Relaxed structures: MgCd4STe4

In MgCd4STe4, one Te atom in 20 (site 2 of 4) was replaced by As or Bi. All runs used one cell of 50 atoms, in which the atoms and the lattice relaxed.

As substituting for Te (site 2 of 4) in MgCd4STe4 (Cm), 1 in 20, relaxed in r2SCAN:
50
Lattice="5.4249 0 -9.6291 -9.524 0 -9.6462 7.4744 11.2492 0.0086" pbc="T T T"
As -3.314 2.25 -17.957
Mg -0.83 2.25 -17.27
Mg -0.684 6.745 -17.278
Te -0.033 4.487 -15.8
Te -0.026 9.001 -15.796
Cd -4.567 2.25 -15.693
Cd 2.783 9.027 -15.463
Te -4.063 0.05 -13.925
Te -4.063 4.45 -13.925
Te 3.416 6.758 -13.901
Cd -1.309 4.509 -13.265
Cd -1.298 9.017 -13.253
Cd 6.165 11.239 -13.256
Cd 6.177 6.732 -13.244
S -0.733 2.25 -12.07
S -0.725 6.755 -12.07
S 6.749 8.994 -12.061
Cd -5.701 0.019 -11.609
Cd 1.775 2.25 -11.564
Cd 1.786 6.742 -11.58
Cd 9.26 9.007 -11.572
Te 2.683 0.003 -10.118
Te -4.868 2.25 -10.09
Te 2.683 4.496 -10.118
Te 2.639 9.008 -10.122
Cd -2.034 2.25 -9.863
Cd -2.013 6.782 -9.857
Cd 5.537 4.288 -9.761
Cd 5.462 8.967 -9.849
Te -1.315 4.508 -8.315
Te 6.146 6.697 -8.315
Te -1.328 9.052 -8.324
Te 6.16 11.241 -8.307
Mg 1.397 0.01 -7.653
Mg 1.397 4.49 -7.653
Mg 1.365 9.004 -7.64
Te -5.458 0.013 -6.171
Te 2.086 2.25 -6.17
Te 2.023 6.748 -6.158
Cd -2.656 0.004 -5.833
Cd -2.656 4.495 -5.833
Cd 4.833 6.722 -5.825
Te -1.99 2.25 -4.263
Te 5.466 8.991 -4.263
Cd 0.791 2.25 -3.641
S 1.315 0.009 -2.422
S 1.315 4.491 -2.422
Cd 3.823 4.481 -1.962
Te 4.688 6.741 -0.484
Cd 0.112 0.211 -0.132

As substituting for Te (site 2 of 4) in MgCd4STe4 (Cm), 1 in 20, relaxed in PBE:
50
Lattice="5.4668 0 -9.7187 -9.6114 0 -9.7438 7.5391 11.3375 0.0125" pbc="T T T"
As -3.349 2.267 -18.13
Mg -0.84 2.267 -17.446
Mg -0.698 6.799 -17.448
Te -0.043 4.522 -15.961
Te -0.034 9.072 -15.956
Cd -4.621 2.267 -15.847
Cd 2.796 9.095 -15.606
Te -4.111 0.051 -14.063
Te -4.111 4.484 -14.063
Te 3.432 6.809 -14.029
Cd -1.334 4.546 -13.406
Cd 6.219 6.782 -13.382
Cd -1.32 9.09 -13.394
Cd 6.205 11.326 -13.394
S -0.745 2.267 -12.187
S -0.738 6.809 -12.185
S 6.801 9.063 -12.173
Cd -5.754 0.02 -11.717
Cd 1.782 2.267 -11.664
Cd 1.793 6.795 -11.683
Cd 9.332 9.077 -11.67
Te 2.703 0.003 -10.209
Te -4.903 2.267 -10.191
Te 2.703 4.532 -10.209
Te 2.662 9.079 -10.215
Cd -2.041 2.267 -9.954
Cd -2.027 6.834 -9.95
Cd 5.512 9.039 -9.937
Cd 5.586 4.329 -9.848
Te -1.329 4.544 -8.387
Te 6.198 6.753 -8.383
Te -1.341 9.12 -8.396
Te 6.21 11.329 -8.375
Mg 1.404 0.011 -7.729
Mg 1.404 4.524 -7.729
Mg 1.374 9.074 -7.717
Te -5.51 0.013 -6.242
Te 2.096 2.267 -6.234
Te 2.038 6.8 -6.225
Cd -2.687 0.005 -5.887
Cd -2.687 4.53 -5.887
Cd 4.869 6.778 -5.874
Te -2.018 2.267 -4.302
Te 5.505 9.064 -4.298
Cd 0.789 2.267 -3.685
S 1.329 0.01 -2.444
S 1.329 4.525 -2.444
Cd 3.857 4.515 -1.973
Te 4.734 6.793 -0.484
Cd 0.119 0.206 -0.13

Bi substituting for Te (site 2 of 4) in MgCd4STe4 (Cm), 1 in 20, relaxed in r2SCAN:
50
Lattice="5.4484 0 -9.6716 -9.5561 0 -9.6836 7.5023 11.2968 0.006" pbc="T T T"
Bi -3.293 2.259 -18.016
Mg -0.682 6.771 -17.361
Mg -0.55 2.259 -17.249
Te -0.02 9.037 -15.889
Te 0.016 4.558 -15.818
Cd -4.663 2.259 -15.535
Cd 2.789 9.064 -15.537
Te 3.441 6.809 -13.956
Te -4.078 4.52 -13.926
Te 3.424 11.296 -13.92
Cd -1.314 4.528 -13.303
Cd 6.21 6.793 -13.343
Cd -1.293 9.022 -13.349
Cd 6.188 11.288 -13.297
S -0.739 2.259 -12.123
S -0.733 6.787 -12.116
S 6.769 9.029 -12.11
Cd 1.777 2.259 -11.636
Cd 1.781 6.796 -11.646
Cd 9.283 9.02 -11.64
Cd 1.771 11.289 -11.609
Te 2.638 4.53 -10.192
Te 2.66 9.035 -10.151
Te 10.14 11.285 -10.186
Te -4.874 2.259 -10.144
Cd 5.482 4.448 -9.953
Cd -2.031 2.259 -9.909
Cd -2.007 6.796 -9.888
Cd 5.495 9.019 -9.882
Te 6.171 6.737 -8.352
Te -1.331 9.078 -8.358
Te -1.321 0.001 -8.345
Te -1.321 4.517 -8.345
Mg 1.397 0.006 -7.696
Mg 1.397 4.512 -7.696
Mg 1.372 9.044 -7.683
Te 2.058 2.259 -6.205
Te 2.034 6.778 -6.212
Te 2.069 11.258 -6.141
Cd 4.843 6.751 -5.859
Cd -2.621 4.537 -5.834
Cd 4.882 11.279 -5.828
Te -2.002 2.259 -4.282
Te 5.494 9.006 -4.278
Cd 0.775 2.259 -3.669
S 1.334 4.536 -2.501
S 8.836 11.279 -2.495
Cd 3.825 4.526 -1.931
Te 4.714 6.781 -0.474
Cd 0.034 0.071 -0.281

Bi substituting for Te (site 2 of 4) in MgCd4STe4 (Cm), 1 in 20, relaxed in PBE:
50
Lattice="5.4876 0 -9.7641 -9.6428 0 -9.7864 7.5652 11.3887 0.0112" pbc="T T T"
Bi -3.327 2.278 -18.188
Mg -0.699 6.829 -17.541
Te -0.032 9.111 -16.055
Te 0.002 4.597 -15.986
Cd -4.72 2.278 -15.685
Cd 2.798 9.133 -15.686
Te -4.128 4.559 -14.069
Te 3.452 6.862 -14.09
Te 3.438 11.385 -14.058
Cd 6.247 6.847 -13.483
Cd -1.318 9.098 -13.494
Cd -1.34 4.565 -13.448
Cd 6.226 11.379 -13.437
S -0.753 2.278 -12.243
S -0.748 6.843 -12.236
S 6.818 9.101 -12.225
Cd 1.786 6.849 -11.751
Cd 1.783 2.278 -11.741
Cd 9.351 9.096 -11.74
Cd 1.779 11.378 -11.718
Te -4.916 2.278 -10.25
Te 2.659 4.566 -10.287
Te 10.224 11.378 -10.276
Te 2.681 9.106 -10.249
Cd -2.045 2.278 -10.004
Cd 5.532 4.486 -10.045
Cd -2.021 6.851 -9.982
Cd 5.544 9.093 -9.971
Te -1.336 0.002 -8.422
Te -1.336 4.553 -8.422
Te 6.219 6.794 -8.423
Te -1.346 9.15 -8.434
Mg 1.404 0.006 -7.776
Mg 1.404 4.55 -7.776
Mg 1.379 9.115 -7.765
Mg -6.041 2.278 -7.663
Te 2.068 2.278 -6.274
Te 2.045 6.833 -6.279
Te 2.079 11.348 -6.21
Cd -2.653 4.573 -5.892
Cd 4.876 6.811 -5.911
Cd 4.913 11.371 -5.881
Te -2.032 2.278 -4.326
Te 5.53 9.082 -4.315
Cd 0.77 2.278 -3.719
S 1.345 4.572 -2.524
S 8.91 11.372 -2.513
Cd 3.857 4.566 -1.943
Te 4.758 6.838 -0.474
Cd 0.044 0.069 -0.281
